Relaxed structures: ZnO

Shear strain was applied to ZnO between [110] and [001]. The strain is the decrease of the right angle between them, in hundredths of a radian. Only the atoms relaxed in the strained cells.

ZnO (Fm-3m), +1.8% shear strain between [110] and [001], relaxed in r2SCAN (VASP):
{"group": "C2/m", "cell": {"a": 5.196, "b": 3.025, "c": 3.025, "beta": 124.58}, "sites": [["O", "2d", 0, 0.5, 0.5], ["Zn", "2a", 0, 0, 0]]}

ZnO (Fm-3m), +1.8% shear strain between [110] and [001], relaxed in PBEsol (Quantum ESPRESSO):
{"group": "C2/m", "cell": {"a": 5.18, "b": 3.016, "c": 3.016, "beta": 124.58}, "sites": [["O", "2d", 0, 0.5, 0.5], ["Zn", "2a", 0, 0, 0]]}

ZnO (Fm-3m), +1.8% shear strain between [110] and [001], relaxed in LDA (GPAW):
{"group": "C2/m", "cell": {"a": 5.106, "b": 2.973, "c": 2.974, "beta": 124.58}, "sites": [["O", "2d", 0, 0.5, 0.5], ["Zn", "2a", 0, 0, 0]]}

ZnO (Fm-3m), +3.6% shear strain between [110] and [001], relaxed in r2SCAN (VASP):
{"group": "C2/m", "cell": {"a": 5.151, "b": 3.025, "c": 3.026, "beta": 123.88}, "sites": [["O", "2d", 0, 0.5, 0.5], ["Zn", "2a", 0, 0, 0]]}

ZnO (Fm-3m), +3.6% shear strain between [110] and [001], relaxed in PBEsol (Quantum ESPRESSO):
{"group": "C2/m", "cell": {"a": 5.136, "b": 3.016, "c": 3.017, "beta": 123.88}, "sites": [["O", "2d", 0, 0.5, 0.5], ["Zn", "2a", 0, 0, 0]]}

ZnO (Fm-3m), +3.6% shear strain between [110] and [001], relaxed in LDA (GPAW):
{"group": "C2/m", "cell": {"a": 5.063, "b": 2.973, "c": 2.974, "beta": 123.88}, "sites": [["O", "2d", 0, 0.5, 0.5], ["Zn", "2a", 0, 0, 0]]}

ZnO (Fm-3m), +5.4% shear strain between [110] and [001], relaxed in r2SCAN (VASP):
{"group": "C2/m", "cell": {"a": 5.107, "b": 3.025, "c": 3.026, "beta": 123.19}, "sites": [["O", "2d", 0, 0.5, 0.5], ["Zn", "2a", 0, 0, 0]]}

ZnO (Fm-3m), +5.4% shear strain between [110] and [001], relaxed in PBEsol (Quantum ESPRESSO):
{"group": "C2/m", "cell": {"a": 5.091, "b": 3.016, "c": 3.017, "beta": 123.19}, "sites": [["O", "2d", 0, 0.5, 0.5], ["Zn", "2a", 0, 0, 0]]}

ZnO (Fm-3m), +5.4% shear strain between [110] and [001], relaxed in LDA (GPAW):
{"group": "C2/m", "cell": {"a": 5.019, "b": 2.973, "c": 2.974, "beta": 123.19}, "sites": [["O", "2d", 0, 0.5, 0.5], ["Zn", "2a", 0, 0, 0]]}
